Relaxed structures: In4AlAsSb4

Biaxial strain was applied to In4AlAsSb4 in the (0001) plane. Positive strain is tensile. Indices refer to the conventional cell of the ordered crystal (R3m). The atoms and the rest of the lattice relaxed, so that the only stress is the imposed one.

In4AlAsSb4 (R3m), relaxed in TM (VASP):
{"group": "R3m", "cell": {"a": 4.492, "c": 54.894}, "sites": [["Al", "3a", 0, 0, 0.4029], ["As", "3a", 0, 0, 0.4476], ["In", "3a", 0, 0, 0.0037], ["In", "3a", 0, 0, 0.1979], ["In", "3a", 0, 0, 0.6008], ["In", "3a", 0, 0, 0.7948], ["Sb", "3a", 0, 0, 0.0551], ["Sb", "3a", 0, 0, 0.249], ["Sb", "3a", 0, 0, 0.6519], ["Sb", "3a", 0, 0, 0.8462]]}

In4AlAsSb4 (R3m), -0.5% biaxial strain in the (0001) plane, relaxed in r2SCAN (VASP):
{"group": "R3m", "cell": {"a": 4.503, "c": 55.413}, "sites": [["Al", "3a", 0, 0, 0.403], ["As", "3a", 0, 0, 0.4474], ["In", "3a", 0, 0, 0.0036], ["In", "3a", 0, 0, 0.1981], ["In", "3a", 0, 0, 0.6008], ["In", "3a", 0, 0, 0.7951], ["Sb", "3a", 0, 0, 0.0548], ["Sb", "3a", 0, 0, 0.2491], ["Sb", "3a", 0, 0, 0.6518], ["Sb", "3a", 0, 0, 0.8463]]}

In4AlAsSb4 (R3m), -0.5% biaxial strain in the (0001) plane, relaxed in PBEsol (VASP):
{"group": "R3m", "cell": {"a": 4.483, "c": 55.158}, "sites": [["Al", "3a", 0, 0, 0.403], ["As", "3a", 0, 0, 0.4476], ["In", "3a", 0, 0, 0.0036], ["In", "3a", 0, 0, 0.198], ["In", "3a", 0, 0, 0.6008], ["In", "3a", 0, 0, 0.7951], ["Sb", "3a", 0, 0, 0.0548], ["Sb", "3a", 0, 0, 0.249], ["Sb", "3a", 0, 0, 0.6517], ["Sb", "3a", 0, 0, 0.8463]]}

In4AlAsSb4 (R3m), -0.5% biaxial strain in the (0001) plane, relaxed in TM (VASP):
{"group": "R3m", "cell": {"a": 4.468, "c": 55.113}, "sites": [["Al", "3a", 0, 0, 0.597], ["As", "3a", 0, 0, 0.5525], ["In", "3a", 0, 0, 0.2051], ["In", "3a", 0, 0, 0.3991], ["In", "3a", 0, 0, 0.8019], ["In", "3a", 0, 0, 0.9961], ["Sb", "3a", 0, 0, 0.1539], ["Sb", "3a", 0, 0, 0.3482], ["Sb", "3a", 0, 0, 0.7511], ["Sb", "3a", 0, 0, 0.945]]}

In4AlAsSb4 (R3m), -1% biaxial strain in the (0001) plane, relaxed in r2SCAN (VASP):
{"group": "R3m", "cell": {"a": 4.48, "c": 55.579}, "sites": [["Al", "3a", 0, 0, 0.4031], ["As", "3a", 0, 0, 0.4473], ["In", "3a", 0, 0, 0.0037], ["In", "3a", 0, 0, 0.1982], ["In", "3a", 0, 0, 0.6009], ["In", "3a", 0, 0, 0.7952], ["Sb", "3a", 0, 0, 0.0547], ["Sb", "3a", 0, 0, 0.249], ["Sb", "3a", 0, 0, 0.6517], ["Sb", "3a", 0, 0, 0.8462]]}

In4AlAsSb4 (R3m), -1% biaxial strain in the (0001) plane, relaxed in PBEsol (VASP):
{"group": "R3m", "cell": {"a": 4.46, "c": 55.326}, "sites": [["Al", "3a", 0, 0, 0.403], ["As", "3a", 0, 0, 0.4475], ["In", "3a", 0, 0, 0.0037], ["In", "3a", 0, 0, 0.1982], ["In", "3a", 0, 0, 0.6009], ["In", "3a", 0, 0, 0.7952], ["Sb", "3a", 0, 0, 0.0547], ["Sb", "3a", 0, 0, 0.2489], ["Sb", "3a", 0, 0, 0.6517], ["Sb", "3a", 0, 0, 0.8462]]}

In4AlAsSb4 (R3m), -1% biaxial strain in the (0001) plane, relaxed in TM (VASP):
{"group": "R3m", "cell": {"a": 4.446, "c": 55.305}, "sites": [["Al", "3a", 0, 0, 0.4031], ["As", "3a", 0, 0, 0.4473], ["In", "3a", 0, 0, 0.0042], ["In", "3a", 0, 0, 0.1981], ["In", "3a", 0, 0, 0.6011], ["In", "3a", 0, 0, 0.7949], ["Sb", "3a", 0, 0, 0.055], ["Sb", "3a", 0, 0, 0.2488], ["Sb", "3a", 0, 0, 0.6518], ["Sb", "3a", 0, 0, 0.8458]]}

In4AlAsSb4 (R3m), -1.5% biaxial strain in the (0001) plane, relaxed in r2SCAN (VASP):
{"group": "R3m", "cell": {"a": 4.458, "c": 55.739}, "sites": [["Al", "3a", 0, 0, 0.5969], ["As", "3a", 0, 0, 0.5528], ["In", "3a", 0, 0, 0.2047], ["In", "3a", 0, 0, 0.399], ["In", "3a", 0, 0, 0.8018], ["In", "3a", 0, 0, 0.9962], ["Sb", "3a", 0, 0, 0.1539], ["Sb", "3a", 0, 0, 0.3484], ["Sb", "3a", 0, 0, 0.7511], ["Sb", "3a", 0, 0, 0.9453]]}

In4AlAsSb4 (R3m), -1.5% biaxial strain in the (0001) plane, relaxed in PBEsol (VASP):
{"group": "R3m", "cell": {"a": 4.437, "c": 55.501}, "sites": [["Al", "3a", 0, 0, 0.4031], ["As", "3a", 0, 0, 0.4474], ["In", "3a", 0, 0, 0.0039], ["In", "3a", 0, 0, 0.1983], ["In", "3a", 0, 0, 0.6011], ["In", "3a", 0, 0, 0.7953], ["Sb", "3a", 0, 0, 0.0546], ["Sb", "3a", 0, 0, 0.2488], ["Sb", "3a", 0, 0, 0.6516], ["Sb", "3a", 0, 0, 0.8461]]}

In4AlAsSb4 (R3m), -1.5% biaxial strain in the (0001) plane, relaxed in TM (VASP):
{"group": "R3m", "cell": {"a": 4.424, "c": 55.485}, "sites": [["Al", "3a", 0, 0, 0.5968], ["As", "3a", 0, 0, 0.5527], ["In", "3a", 0, 0, 0.2049], ["In", "3a", 0, 0, 0.3988], ["In", "3a", 0, 0, 0.8018], ["In", "3a", 0, 0, 0.9958], ["Sb", "3a", 0, 0, 0.1542], ["Sb", "3a", 0, 0, 0.3484], ["Sb", "3a", 0, 0, 0.7513], ["Sb", "3a", 0, 0, 0.9452]]}

In4AlAsSb4 (R3m), -1.5% biaxial strain in the (0001) plane, other dimensions held, relaxed in r2SCAN (VASP):
{"group": "R3m", "cell": {"a": 4.458, "c": 55.286}, "sites": [["Al", "3a", 0, 0, 0.597], ["As", "3a", 0, 0, 0.5527], ["In", "3a", 0, 0, 0.2048], ["In", "3a", 0, 0, 0.399], ["In", "3a", 0, 0, 0.8018], ["In", "3a", 0, 0, 0.9962], ["Sb", "3a", 0, 0, 0.1538], ["Sb", "3a", 0, 0, 0.3483], ["Sb", "3a", 0, 0, 0.7511], ["Sb", "3a", 0, 0, 0.9452]]}

In4AlAsSb4 (R3m), -1.5% biaxial strain in the (0001) plane, other dimensions held, relaxed in PBEsol (VASP):
{"group": "R3m", "cell": {"a": 4.437, "c": 54.99}, "sites": [["Al", "3a", 0, 0, 0.403], ["As", "3a", 0, 0, 0.4476], ["In", "3a", 0, 0, 0.0038], ["In", "3a", 0, 0, 0.1981], ["In", "3a", 0, 0, 0.601], ["In", "3a", 0, 0, 0.7951], ["Sb", "3a", 0, 0, 0.0547], ["Sb", "3a", 0, 0, 0.2489], ["Sb", "3a", 0, 0, 0.6517], ["Sb", "3a", 0, 0, 0.8461]]}

In4AlAsSb4 (R3m), -1.5% biaxial strain in the (0001) plane, other dimensions held, relaxed in TM (VASP):
{"group": "R3m", "cell": {"a": 4.424, "c": 54.89}, "sites": [["Al", "3a", 0, 0, 0.597], ["As", "3a", 0, 0, 0.5527], ["In", "3a", 0, 0, 0.2051], ["In", "3a", 0, 0, 0.3988], ["In", "3a", 0, 0, 0.8019], ["In", "3a", 0, 0, 0.9959], ["Sb", "3a", 0, 0, 0.1542], ["Sb", "3a", 0, 0, 0.3482], ["Sb", "3a", 0, 0, 0.7512], ["Sb", "3a", 0, 0, 0.9451]]}
